CrRu4 (I4/m)

This crystal was built from CrRh4 (I4/m) by replacing Rh by Ru.

Method
Structure relaxed by r2SCAN in the program VASP. Relaxed separately: PBEsol (VASP) and the machine-learned potential MACE-MPA-0.

Computing times, on virtual CPUs of a shared Intel Xeon server
Method | k-points | One run
r2SCAN (VASP) | 11×11×11 | not given
r2SCAN (GPAW) | 11×11×11 | 2.7 min on 8 CPUs
PBEsol (VASP) | 11×11×11 | not given
RPA@PBEsol (VASP) | n/a | not given
MACE-MPA-0 | n/a | under 1 s on 1 CPU
PBEsol+DMFT (w2dynamics) | 12×12×12 | not given
One run is the wall time to compute the 5-atom cell from scratch, at fixed geometry with those k-points, plus any analysis of its bands, orbitals and charges, which differs between methods. The RPA's time for a cell covers about twenty starts of its program, on the primitive cell and several k-meshes, which count as one run. DMFT's k-points and times are for primitive cells, which can have fewer atoms, and one run covers its bands and all the iterations of its loop.

The properties listed below are for a state with no moment on Cr. The density of states is a broadened average over interpolated bands, and can be 20% or more from the value at the Fermi level itself.

Structure
data_CrRu4
_symmetry_space_group_name_H-M 'I4/m'
_symmetry_Int_Tables_number 87
_cell_length_a 5.948
_cell_length_b 5.948
_cell_length_c 3.741
_cell_angle_alpha 90
_cell_angle_beta 90
_cell_angle_gamma 90
loop_
_atom_site_label
_atom_site_fract_x
_atom_site_fract_y
_atom_site_fract_z
Cr1 0 0 0
Ru1 0.2016 0.3989 0

Properties
Method | Formation energy (eV/atom) | Volume per atom (Å³) | Bulk modulus (GPa) | Density of states at E_F (states/eV per atom)
r2SCAN | 0.193 | 13.24 | n/a | 1.17
PBEsol | 0.123 | 13.03 | n/a | 1.20
MACE-MPA-0 | 0.102 | 13.72 | 295 | n/a

It has no band gap in r2SCAN, and the states at the Fermi level are mainly Ru d and Cr d. Dynamical mean-field theory (PBEsol+DMFT in w2dynamics; U = 4.5 eV and J = 0.7 eV on Cr d; U = 4.7 eV and J = 0.62 eV on Ru d) describes the paramagnet at 600 K. Such results depend on U and J. The paramagnet is a Fermi liquid. It has a mass enhancement of 1.3 and no large unscreened d moment.

Stability
At 0 K, MACE-MPA-0 finds no imaginary vibration in a supercell of 40 atoms. In r2SCAN it is unstable against its elements. The RPA's numerical error is about 5 meV per atom in a crystal with a clear gap and 15 in one without (40 in a magnetic metal), or at times three times that, so it doesn't resolve smaller differences. Its formation energies count from magnetic elements whose own energies can be 0.1 to 0.2 eV per atom off. In RPA@PBEsol (VASP), at the r2SCAN geometry and so with some strain energy, this crystal's formation energy from the elements is 0.095 eV/atom.